Relaxed structures: Ag2HgSnSe4

A uniaxial stress strained Ag2HgSnSe4 along [001]. Positive strain is tensile. The atoms and the rest of the lattice relaxed, so that the only stress is the imposed one.

Ag2HgSnSe4 (Pmn21), -2% uniaxial strain along [001], relaxed in r2SCAN (VASP):
{"group": "Pmn2_1", "cell": {"a": 8.525, "b": 7.56, "c": 6.961}, "sites": [["Ag", "4b", 0.2448, 0.825, 0.0083], ["Hg", "2a", 0, 0.6513, 0.5282], ["Se", "2a", 0, 0.3199, 0.6522], ["Se", "2a", 0, 0.6505, 0.1387], ["Se", "4b", 0.2431, 0.1596, 0.1319], ["Sn", "2a", 0, 0.3317, 0.0195]]}

Ag2HgSnSe4 (Pmn21), -2% uniaxial strain along [001], relaxed in PBEsol (VASP):
{"group": "Pmn2_1", "cell": {"a": 8.502, "b": 7.442, "c": 6.881}, "sites": [["Ag", "4b", 0.2459, 0.8247, 0.0092], ["Hg", "2a", 0, 0.6521, 0.5272], ["Se", "2a", 0, 0.3164, 0.6474], ["Se", "2a", 0, 0.6588, 0.1374], ["Se", "4b", 0.2449, 0.1579, 0.1343], ["Sn", "2a", 0, 0.3327, 0.02]]}

Ag2HgSnSe4 (Pmn21), -2% uniaxial strain along [001], relaxed in SOGGA (VASP):
{"group": "Pmn2_1", "cell": {"a": 8.457, "b": 7.411, "c": 6.851}, "sites": [["Ag", "4b", 0.2452, 0.8229, 0.0076], ["Hg", "2a", 0, 0.6515, 0.5299], ["Se", "2a", 0, 0.3155, 0.6473], ["Se", "2a", 0, 0.6584, 0.1393], ["Se", "4b", 0.2453, 0.1564, 0.1334], ["Sn", "2a", 0, 0.3326, 0.0206]]}

Ag2HgSnSe4 (Pmn21), -1% uniaxial strain along [001], relaxed in r2SCAN (VASP):
{"group": "Pmn2_1", "cell": {"a": 8.499, "b": 7.53, "c": 7.032}, "sites": [["Ag", "4b", 0.2451, 0.8247, 0.0057], ["Hg", "2a", 0, 0.65, 0.5266], ["Se", "2a", 0, 0.3189, 0.6552], ["Se", "2a", 0, 0.6513, 0.1404], ["Se", "4b", 0.2433, 0.1597, 0.133], ["Sn", "2a", 0, 0.3322, 0.0194]]}

Ag2HgSnSe4 (Pmn21), -1% uniaxial strain along [001], relaxed in PBEsol (VASP):
{"group": "Pmn2_1", "cell": {"a": 8.472, "b": 7.415, "c": 6.951}, "sites": [["Ag", "4b", 0.2459, 0.8246, 0.0067], ["Hg", "2a", 0, 0.6508, 0.5258], ["Se", "2a", 0, 0.3152, 0.6501], ["Se", "2a", 0, 0.6593, 0.1392], ["Se", "4b", 0.2451, 0.158, 0.1355], ["Sn", "2a", 0, 0.3331, 0.0196]]}

Ag2HgSnSe4 (Pmn21), -1% uniaxial strain along [001], relaxed in SOGGA (VASP):
{"group": "Pmn2_1", "cell": {"a": 8.43, "b": 7.381, "c": 6.921}, "sites": [["Ag", "4b", 0.2454, 0.8235, 0.0054], ["Hg", "2a", 0, 0.65, 0.5277], ["Se", "2a", 0, 0.3143, 0.65], ["Se", "2a", 0, 0.6596, 0.1408], ["Se", "4b", 0.2455, 0.157, 0.1348], ["Sn", "2a", 0, 0.3333, 0.0201]]}

Ag2HgSnSe4 (Pmn21), +1% uniaxial strain along [001], relaxed in r2SCAN (VASP):
{"group": "Pmn2_1", "cell": {"a": 8.448, "b": 7.468, "c": 7.174}, "sites": [["Ag", "4b", 0.2458, 0.824, 0.0004], ["Hg", "2a", 0, 0.6475, 0.5238], ["Se", "2a", 0, 0.317, 0.6611], ["Se", "2a", 0, 0.6532, 0.1438], ["Se", "4b", 0.2438, 0.1599, 0.135], ["Sn", "2a", 0, 0.3333, 0.0193]]}

Ag2HgSnSe4 (Pmn21), +1% uniaxial strain along [001], relaxed in PBEsol (VASP):
{"group": "Pmn2_1", "cell": {"a": 8.415, "b": 7.36, "c": 7.091}, "sites": [["Ag", "4b", 0.2465, 0.8245, 0.0021], ["Hg", "2a", 0, 0.649, 0.5226], ["Se", "2a", 0, 0.314, 0.6553], ["Se", "2a", 0, 0.6609, 0.1424], ["Se", "4b", 0.2453, 0.1582, 0.1378], ["Sn", "2a", 0, 0.3341, 0.019]]}

Ag2HgSnSe4 (Pmn21), +1% uniaxial strain along [001], relaxed in SOGGA (VASP):
{"group": "Pmn2_1", "cell": {"a": 8.371, "b": 7.324, "c": 7.06}, "sites": [["Ag", "4b", 0.2459, 0.8233, 0.0006], ["Hg", "2a", 0, 0.6476, 0.5244], ["Se", "2a", 0, 0.3125, 0.6555], ["Se", "2a", 0, 0.6612, 0.144], ["Se", "4b", 0.2459, 0.1572, 0.1372], ["Sn", "2a", 0, 0.3343, 0.0196]]}

Ag2HgSnSe4 (Pmn21), +2% uniaxial strain along [001], relaxed in r2SCAN (VASP):
{"group": "Pmn2_1", "cell": {"a": 8.421, "b": 7.437, "c": 7.245}, "sites": [["Ag", "4b", 0.2461, 0.8236, 0.998], ["Hg", "2a", 0, 0.6461, 0.5224], ["Se", "2a", 0, 0.3161, 0.664], ["Se", "2a", 0, 0.6541, 0.1453], ["Se", "4b", 0.244, 0.1599, 0.136], ["Sn", "2a", 0, 0.3338, 0.0194]]}

Ag2HgSnSe4 (Pmn21), +2% uniaxial strain along [001], relaxed in PBEsol (VASP):
{"group": "Pmn2_1", "cell": {"a": 8.385, "b": 7.333, "c": 7.161}, "sites": [["Ag", "4b", 0.2466, 0.8243, 0.9998], ["Hg", "2a", 0, 0.6478, 0.5212], ["Se", "2a", 0, 0.3131, 0.6579], ["Se", "2a", 0, 0.6615, 0.1439], ["Se", "4b", 0.2456, 0.1581, 0.1388], ["Sn", "2a", 0, 0.3345, 0.0188]]}

Ag2HgSnSe4 (Pmn21), +2% uniaxial strain along [001], relaxed in SOGGA (VASP):
{"group": "Pmn2_1", "cell": {"a": 8.341, "b": 7.295, "c": 7.13}, "sites": [["Ag", "4b", 0.2461, 0.8231, 0.9982], ["Hg", "2a", 0, 0.6463, 0.5229], ["Se", "2a", 0, 0.3115, 0.6582], ["Se", "2a", 0, 0.662, 0.1456], ["Se", "4b", 0.2461, 0.1572, 0.1382], ["Sn", "2a", 0, 0.3348, 0.0194]]}

Ag2HgSnSe4 (Pmn21), +2% uniaxial strain along [001], other dimensions held, relaxed in r2SCAN (VASP):
{"group": "Pmn2_1", "cell": {"a": 8.474, "b": 7.499, "c": 7.245}, "sites": [["Ag", "4b", 0.2465, 0.8251, 0.0005], ["Hg", "2a", 0, 0.6473, 0.5217], ["Se", "2a", 0, 0.3179, 0.6627], ["Se", "2a", 0, 0.6531, 0.1434], ["Se", "4b", 0.2435, 0.1611, 0.1357], ["Sn", "2a", 0, 0.3338, 0.0189]]}

Ag2HgSnSe4 (Pmn21), +2% uniaxial strain along [001], other dimensions held, relaxed in PBEsol (VASP):
{"group": "Pmn2_1", "cell": {"a": 8.443, "b": 7.388, "c": 7.161}, "sites": [["Ag", "4b", 0.2469, 0.8252, 0.002], ["Hg", "2a", 0, 0.649, 0.5209], ["Se", "2a", 0, 0.3146, 0.6565], ["Se", "2a", 0, 0.6605, 0.142], ["Se", "4b", 0.2451, 0.159, 0.1386], ["Sn", "2a", 0, 0.3341, 0.0184]]}

Ag2HgSnSe4 (Pmn21), +2% uniaxial strain along [001], other dimensions held, relaxed in SOGGA (VASP):
{"group": "Pmn2_1", "cell": {"a": 8.4, "b": 7.353, "c": 7.13}, "sites": [["Ag", "4b", 0.2465, 0.8243, 0.0009], ["Hg", "2a", 0, 0.6482, 0.522], ["Se", "2a", 0, 0.3138, 0.6566], ["Se", "2a", 0, 0.6609, 0.1432], ["Se", "4b", 0.2455, 0.1582, 0.1382], ["Sn", "2a", 0, 0.3343, 0.0189]]}
